Orthorhombic Ba6SnGeO2 from first principles

This crystal was built from Ba3SnO (Pm-3m) by making a 2 + 2 superlattice of Sn and Ge (110) planes.

VASP relaxed the cell in r2SCAN, with PBE PAW potentials (O, Ge_d, Sn_d, Ba_sv_GW), a 520 eV cutoff, Gaussian smearing of 0.02 eV. That geometry also served for the hybrid r2SCANh (VASP). A copy was also relaxed with PBEsol (VASP) and the machine-learned potential SevenNet-l3i5.

Computing times, on virtual CPUs of a shared Intel Xeon server
Method | k-points | One run
r2SCAN (VASP) | 4×3×2 | 5.1 min on 16 CPUs
PBEsol (VASP) | 4×3×2 | 3.8 min on 12 CPUs
r2SCANh (VASP) | 3×2×1 | 6.7 min on 16 CPUs
SevenNet-l3i5 | n/a | under 1 s on 1 CPU
One run is the wall time to compute the 20-atom cell from scratch, at fixed geometry with those k-points, plus any analysis of its bands, orbitals and charges, which differs between methods.

A machine-learned potential finds that this structure, once disturbed, distorts and gains at least 20 meV per atom. r2SCANh is a global hybrid on r2SCAN.

The crystal is orthorhombic, Pmma (No. 51), with a = 7.668 Å, b = 5.419 Å, c = 15.309 Å. Its sites are O 2f (1/4, 1/2, 0.6235), 2f (1/4, 1/2, 0.1266); Ge 2e (1/4, 0, 0.3771); Sn 2e (3/4, 0, 0.1269); Ba 2d (0, 1/2, 1/2), 2b (0, 1/2, 0), 4j (0.003, 1/2, 0.2535), 2e (1/4, 0, 0.6204), 2e (1/4, 0, 0.1293).

Method | Band gap (eV) | Formation energy (eV/atom) | Volume per atom (Å³) | Bulk modulus (GPa)
r2SCAN | 0.00 | −1.568 | 31.81 | n/a
r2SCANh | 0.16 | n/a | n/a | n/a
PBEsol | 0.00 | −1.443 | 30.56 | n/a
SevenNet-l3i5 | n/a | −1.360 | 33.14 | 38

It has no band gap in r2SCAN.

At 0 K, SevenNet-l3i5 finds it unstable, with imaginary vibration at the zone centre (down to 29i cm⁻¹).